La2Ni3PdZn3Ge3 (P3m1)

La2Ni3PdZn3Ge3 was modelled from La2Pd4Zn3Ge3 (P6/mmm; itself made from LaPd2Ga3 by substitution) by replacing 75% of the Pd by Ni in an ordered pattern.

Method
We optimised the atoms and lattice with plane-wave PBEsol in VASP, keeping the symmetry. For comparison we relaxed it with the machine-learned potential PET-OMat-S.

Computing times, on virtual CPUs of a shared server
Method | k-points | One run
PBEsol (VASP) | 7×7×4 | not given
r2SCAN (GPAW) | 7×7×4 | 60 min on 8 CPUs
PET-OMat-S | n/a | under 1 s on 1 CPU
One run is the wall time to compute the 12-atom cell from scratch, at fixed geometry with those k-points, plus any analysis of its bands, orbitals and charges, which differs between methods.

The density of states is a broadened average over interpolated bands, and can be 20% or more from the value at the Fermi level itself. The properties listed below are for a state with no moment on Ni.

Properties
Property | PBEsol | PET-OMat-S
Formation energy (eV/atom) | −0.492 | −0.475
Volume per atom (Å³) | 16.53 | 17.30
Bulk modulus (GPa) | n/a | 94
Density of states within 0.4 eV of E_F (states/eV per atom) | 0.52 | n/a

It has no band gap in PBEsol.

Stability
At 0 K, PET-OMat-S finds no imaginary vibration in a supercell of 48 atoms. Its PBEsol energy of mixing from La2Pd4Zn3Ge3 and La2Ni4Zn3Ge3 in the P6/mmm structure is +9 meV/atom.

Structure
The crystal is trigonal (P3m1). Its primitive cell in POSCAR format:
La2Ni3PdZn3Ge3
1.0
5.3153 0 0
-2.6577 4.6032 0
0 0 8.1092
Zn Ge Ni Pd La
3 3 3 1 2
Direct
0.5029 0.0058 0.4935
0.5029 0.4971 0.4935
0.9942 0.4971 0.4935
0.5017 0.0034 0.0068
0.5017 0.4983 0.0068
0.9966 0.4983 0.0068
0.6667 0.3333 0.7529
0.6667 0.3333 0.2486
0.3333 0.6667 0.248
0.3333 0.6667 0.7459
0 0 0.7674
0 0 0.2361